Relaxed structures: Fe3Co4Pd3

The amount of Cu in Fe3Co4Pd3 was varied, by putting it in place of one Pd atom (site 3 of 3) in cells of 30 and 20 atoms. In each cell the atoms and the lattice relaxed.

Fe3Co4Pd3 (P3m1), spin-polarized, relaxed in PBEsol (GPAW):
{"group": "P3m1", "cell": {"a": 2.608, "c": 20.819}, "sites": [["Co", "1b", "1/3", "2/3", 0.445], ["Co", "1c", "2/3", "1/3", 0.1497], ["Co", "1c", "2/3", "1/3", 0.3552], ["Co", "1c", "2/3", "1/3", 0.9443], ["Fe", "1b", "1/3", "2/3", 0.6529], ["Fe", "1b", "1/3", "2/3", 0.8516], ["Fe", "1c", "2/3", "1/3", 0.7532], ["Pd", "1b", "1/3", "2/3", 0.0474], ["Pd", "1b", "1/3", "2/3", 0.252], ["Pd", "1c", "2/3", "1/3", 0.5487]]}

Cu substituting for Pd (site 3 of 3) in Fe3Co4Pd3 (P3m1), 11.1% Cu, spin-polarized, relaxed in PBEsol (GPAW):
{"group": "P31m", "cell": {"a": 4.487, "c": 20.883}, "sites": [["Co", "1a", 0, 0, 0.0557], ["Co", "1a", 0, 0, 0.644], ["Co", "1a", 0, 0, 0.8498], ["Co", "2b", "1/3", "2/3", 0.0556], ["Co", "2b", "1/3", "2/3", 0.6436], ["Co", "2b", "1/3", "2/3", 0.8499], ["Co", "3c", 0, 0.3309, 0.5539], ["Cu", "1a", 0, 0, 0.4526], ["Fe", "1a", 0, 0, 0.2473], ["Fe", "2b", "1/3", "2/3", 0.2483], ["Fe", "3c", 0, 0.328, 0.3485], ["Fe", "3c", 0, 0.3339, 0.1491], ["Pd", "2b", "1/3", "2/3", 0.4512], ["Pd", "3c", 0, 0.3333, 0.9525], ["Pd", "3c", 0, 0.3334, 0.7472]]}

Cu substituting for Pd (site 3 of 3) in Fe3Co4Pd3 (P3m1), 16.7% Cu, spin-polarized, relaxed in PBEsol (GPAW):
20
Lattice="2.5888 0 0 -1.2944 2.2419 0 0 0 41.6727" pbc="T T T"
Pd 0 1.495 1.054
Co 1.294 0.747 3.196
Pd 0 1.495 5.34
Co 1.294 0.747 7.499
Co 0 1.495 9.376
Cu 1.294 0.747 11.422
Fe 0 1.495 13.496
Fe 1.294 0.747 15.591
Fe 0 1.495 17.662
Co 1.294 0.747 19.614
Pd 0 1.495 21.769
Co 1.294 0.747 23.911
Pd 0 1.495 26.054
Co 1.294 0.747 28.213
Co 0 1.495 30.092
Pd 1.294 0.747 32.262
Fe 0 1.495 34.443
Fe 1.294 0.747 36.544
Fe 0 1.495 38.615
Co 1.294 0.747 40.573
